Computed properties of MgCoGeO4 (Imma)

The starting structure is that of CoFe2O4 (Fd-3m), with Fe replaced by equal parts of Mg and Ge in one ordered arrangement.

The geometry is from PBEsol (420 eV cutoff) under symmetry constraints. Single-point runs followed with the hybrid HSE06. Values from the machine-learned potential MACE-MPA-0 follow a separate relaxation.

Computing times, on virtual CPUs of a shared Intel Xeon (Granite Rapids) server
Method | k-points | One run
PBEsol | 6×6×6 | 2.9 min on 2 CPUs
r2SCAN | 6×6×6 | 96 s on 4 CPUs
HSE06 | 3×3×3 | 3.8 min on 2 CPUs
MACE-MPA-0 | n/a | under 1 s on 1 CPU
One run is the wall time to compute the 14-atom cell from scratch, at fixed geometry with those k-points, plus any analysis of its bands, orbitals and charges, which differs between methods.

Bulk MgCoGeO4 was computed with one antiparallel order, which can lower its symmetry. At its relaxed geometry under PBEsol, the parallel order ends about 20 meV per magnetic atom higher, and no other order was tried.

The crystal is orthorhombic (Imma). Its primitive cell in extended XYZ format, in Å:
14
Lattice="4.1671 -2.9352 2.94 4.1671 2.9352 -2.94 -4.1671 2.9352 2.94" pbc="T T T"
O 4.39 1.549 -1.47
O 2.075 0 2.782
O 0.223 1.386 1.47
O 2.075 0 0.158
O -0.223 1.386 4.41
O 2.092 2.935 0.158
O 3.945 1.549 1.47
O 2.092 2.935 2.782
Mg 0 0 0
Mg 0 0 2.94
Co 5.104 0 1.47
Co -0.937 2.935 1.47
Ge 2.084 1.468 1.47
Ge 2.084 -1.468 1.47

Property | Method and value
Band gap (eV) | PBEsol gives 0.55, HSE06 gives 3.28
Formation energy (eV/atom) | PBEsol gives −1.727
Volume per atom (Å³) | PBEsol gives 10.27, MACE-MPA-0 gives 10.81
Bulk modulus (GPa) | PBEsol gives 169, MACE-MPA-0 gives 141
Harmonic-mean electron mass (m_e) | PBEsol gives 0.515

In PBEsol the gap is indirect; the valence edge is mainly Co d.

At 0 K, PBEsol finds no imaginary vibration at the zone centre.